Computed properties of Zr3Mo2Si3 (P63/mcm)

Zr3Mo2Si3 was derived from Zr3Ti2Si3 (P63/mcm) by replacing Ti by Mo.

Structure relaxed by r2SCAN in the program VASP. Relaxed separately: PBEsol (GPAW), the machine-learned potential MACE-MPA-0 and revTPSS (VASP).

Computing times, on virtual CPUs of a shared server
Method | k-points | One run
r2SCAN (VASP) | 5×5×7 | not given
PBEsol (GPAW) | 5×5×7 | 14 min on 8 CPUs
revTPSS (VASP) | 5×5×7 | not given
MACE-MPA-0 | n/a | under 1 s on 1 CPU
One run is the wall time to compute the 16-atom cell from scratch, at fixed geometry with those k-points, plus any analysis of its bands, orbitals and charges, which differs between methods.

The density of states is a broadened average over interpolated bands, and can be 20% or more from the value at the Fermi level itself.

The crystal is hexagonal (P63/mcm). Its primitive cell in POSCAR format:
Zr3Mo2Si3
1.0
7.7288 0 0
-3.8644 6.6933 0
0 0 5.2568
Si Mo Zr
6 4 6
Direct
0.3985 0 0.25
0 0.3985 0.25
0.6015 0.6015 0.25
0.6015 0 0.75
0 0.6015 0.75
0.3985 0.3985 0.75
0.3333 0.6667 0.5
0.6667 0.3333 0.5
0.6667 0.3333 0
0.3333 0.6667 0
0.7486 0 0.25
0 0.7486 0.25
0.2514 0.2514 0.25
0.2514 0 0.75
0 0.2514 0.75
0.7486 0.7486 0.75

At 0 K, MACE-MPA-0 finds no imaginary vibration in a supercell of 32 atoms.

Formation energy (eV/atom): r2SCAN gives −0.747, PBEsol gives −0.786, MACE-MPA-0 gives −0.734, revTPSS gives −0.824
Volume per atom (Å³): r2SCAN gives 17.00, PBEsol gives 16.63, MACE-MPA-0 gives 17.02, revTPSS gives 16.77
Bulk modulus (GPa): MACE-MPA-0 gives 173
Density of states within 0.4 eV of E_F (states/eV per atom): r2SCAN gives 0.51, PBEsol gives 0.57, revTPSS gives 0.56

It has no band gap in r2SCAN, and the states at the Fermi level are mainly Mo d and Zr d.